Relaxed structures: HfTiGe2Si2

Biaxial strain was applied to HfTiGe2Si2 in the (001) plane. Positive strain is tensile. Indices refer to the conventional cell of the ordered crystal (C2). The atoms and the rest of the lattice relaxed, so that the only stress is the imposed one.

HfTiGe2Si2 (C2), -1.2% biaxial strain in the (001) plane, relaxed in PBEsol (VASP):
{"group": "C2", "cell": {"a": 4.934, "b": 8.423, "c": 5.055, "beta": 119.09}, "sites": [["Ge", "2a", 0, 0.1627, 0], ["Ge", "2b", 0, 0.9106, 0.5], ["Hf", "2a", 0, 0.5009, 0], ["Si", "2a", 0, 0.8362, 0], ["Si", "2b", 0, 0.5884, 0.5], ["Ti", "2b", 0, 0.2513, 0.5]]}

HfTiGe2Si2 (C2), +1.2% biaxial strain in the (001) plane, relaxed in PBEsol (VASP):
{"group": "C2", "cell": {"a": 5.054, "b": 8.627, "c": 5.06, "beta": 119.94}, "sites": [["Ge", "2a", 0, 0.1636, 0], ["Ge", "2b", 0, 0.9104, 0.5], ["Hf", "2a", 0, 0.5011, 0], ["Si", "2a", 0, 0.8354, 0], ["Si", "2b", 0, 0.5878, 0.5], ["Ti", "2b", 0, 0.2517, 0.5]]}

HfTiGe2Si2 (C2), +2.4% biaxial strain in the (001) plane, relaxed in PBEsol (VASP):
{"group": "C2", "cell": {"a": 5.114, "b": 8.73, "c": 5.061, "beta": 120.34}, "sites": [["Ge", "2a", 0, 0.8359, 0], ["Ge", "2b", 0, 0.5895, 0.5], ["Hf", "2a", 0, 0.4988, 0], ["Si", "2a", 0, 0.1651, 0], ["Si", "2b", 0, 0.9126, 0.5], ["Ti", "2b", 0, 0.2481, 0.5]]}

HfTiGe2Si2 (C2), +2.4% biaxial strain in the (001) plane, other dimensions held, relaxed in PBEsol (VASP):
{"group": "C2", "cell": {"a": 5.114, "b": 8.73, "c": 5.088, "beta": 120.11}, "sites": [["Ge", "2a", 0, 0.1639, 0], ["Ge", "2b", 0, 0.9106, 0.5], ["Hf", "2a", 0, 0.501, 0], ["Si", "2a", 0, 0.8351, 0], ["Si", "2b", 0, 0.5875, 0.5], ["Ti", "2b", 0, 0.2519, 0.5]]}
